Computed properties of LaAuSb (P3m1)

LaAuSb was derived from LaPtSb (P3m1) by replacing Pt by Au.

Our DFT code relaxed the cell in r2SCAN, with our DFT code's soft PAW datasets, plane waves to 500 eV, Gaussian smearing of 0.1 eV. A copy was also relaxed with the hybrid HSE06 (our DFT code).

Computing times, on virtual CPUs of a shared AMD EPYC server
Method | k-points | One run
r2SCAN (our DFT code) | 10×10×10 | 38 s on 1 CPU
r2SCAN (VASP) | 10×10×10 | not given
revTPSS (VASP) | 10×10×10 | not given
HSE06 (our DFT code) | 8×8×8 | 45 s on 4 CPUs
One run is the wall time to compute the 3-atom cell from scratch, at fixed geometry with those k-points, plus any analysis of its bands, orbitals and charges, which differs between methods.

The plasma energy is the unscreened one, from the bands' slopes on the Fermi surface, which was sampled on a fine grid of its own, and not on the k-mesh. It is not the plasmon's energy, which is shifted by transitions between bands. Among metals that have been measured, Drude fits to optical data mostly come within 10% of such values for simple and noble metals. They are up to about 40% lower for transition metals and their compounds, and lower still for strongly correlated ones. The mean over directions is a root mean square. Spin-orbit coupling can matter with Au: in tests on metals with 5d elements, it lowered the plasma energy by 5% typically and 17% at most. The product ρλ of resistivity and mean free path follows from the Fermi surface alone, which was sampled on a fine grid of its own, and not on the k-mesh. It assumes one mean free path λ for all electrons, and gives neither ρ nor λ by itself. The smaller it is, the less resistivity a thin film's or wire's surfaces add. As a guide to real films it is rough: among metals that have been measured, fits to resistivity against thickness match it for some, and are larger for most, at times tenfold. The mean over directions is a harmonic one. Spin-orbit coupling can matter with Au: in tests on W and Pt, it raised ρλ by 10 to 25%. HSE06 tends to make a metal's bands too wide and its moments too large, so a GGA is often nearer to measurement.

data_LaAuSb
_symmetry_space_group_name_H-M 'P3m1'
_symmetry_Int_Tables_number 156
_cell_length_a 4.597
_cell_length_b 4.597
_cell_length_c 4.471
_cell_angle_alpha 90
_cell_angle_beta 90
_cell_angle_gamma 120
loop_
_atom_site_label
_atom_site_fract_x
_atom_site_fract_y
_atom_site_fract_z
Sb1 0.6667 0.3333 0.5487
La1 0 0 0.0126
Au1 0.3333 0.6667 0.4025

Formation energy (eV/atom): r2SCAN gives −1.058, HSE06 gives −1.060
Volume per atom (Å³): r2SCAN gives 27.27, HSE06 gives 26.91
Drude plasma energy (mean over directions), in eV: r2SCAN gives 3.27
Resistivity times mean free path, ρλ (mean over directions), in 10⁻¹⁶ Ω m²: r2SCAN gives 21.0

It has no band gap in r2SCAN. It has none in HSE06 either.

A sample of this composition has been made, with a cell that fits P63/mmc (Seibel et al., 2014).

At 0 K, r2SCAN finds no imaginary vibration at the zone centre, though PBEsol in our DFT code finds an imaginary vibration in a supercell of 648 atoms, which may only come from too few k-points.